Relaxed structures: AlB3Sb4

Shear strain was applied to AlB3Sb4 between [001] and [110]. The strain is the decrease of the right angle between them, in hundredths of a radian. Only the atoms relaxed in the strained cells.

AlB3Sb4 (P-43m), relaxed in r2SCAN (VASP):
{"group": "P-43m", "cell": {"a": 5.516}, "sites": [["Al", "1a", 0, 0, 0], ["B", "3c", 0, 0.5, 0.5], ["Sb", "4e", 0.265, 0.265, 0.735]]}

AlB3Sb4 (P-43m), +2.25% shear strain between [001] and [110], relaxed in r2SCAN (VASP):
{"group": "Cm", "cell": {"a": 7.801, "b": 7.801, "c": 5.516, "beta": 91.29}, "sites": [["Al", "2a", 0.497, 0.5, 0.0002], ["B", "2a", 0.4996, 0, 0.9995], ["B", "4b", 0.2498, 0.2498, 0.4999], ["Sb", "2a", 0.2352, 0.5, 0.2663], ["Sb", "2a", 0.2657, 0, 0.2642], ["Sb", "4b", 0.0015, 0.2649, 0.735]]}

AlB3Sb4 (P-43m), +4.5% shear strain between [001] and [110], relaxed in r2SCAN (VASP):
{"group": "Cm", "cell": {"a": 7.803, "b": 7.801, "c": 5.517, "beta": 92.58}, "sites": [["Al", "2a", 0.4937, 0.5, 0.0001], ["B", "2a", 0.4993, 0, 0.9992], ["B", "4b", 0.2497, 0.2495, 0.4998], ["Sb", "2a", 0.2355, 0.5, 0.2676], ["Sb", "2a", 0.266, 0, 0.2631], ["Sb", "4b", 0.003, 0.265, 0.7352]]}

AlB3Sb4 (P-43m), +6.75% shear strain between [001] and [110], relaxed in r2SCAN (VASP):
{"group": "Cm", "cell": {"a": 7.805, "b": 7.801, "c": 5.519, "beta": 93.87}, "sites": [["Al", "2a", 0.4906, 0.5, 0.9999], ["B", "2a", 0.499, 0, 0.9986], ["B", "4b", 0.2496, 0.2492, 0.4996], ["Sb", "2a", 0.2359, 0.5, 0.269], ["Sb", "2a", 0.2663, 0, 0.2621], ["Sb", "4b", 0.0045, 0.2649, 0.7357]]}
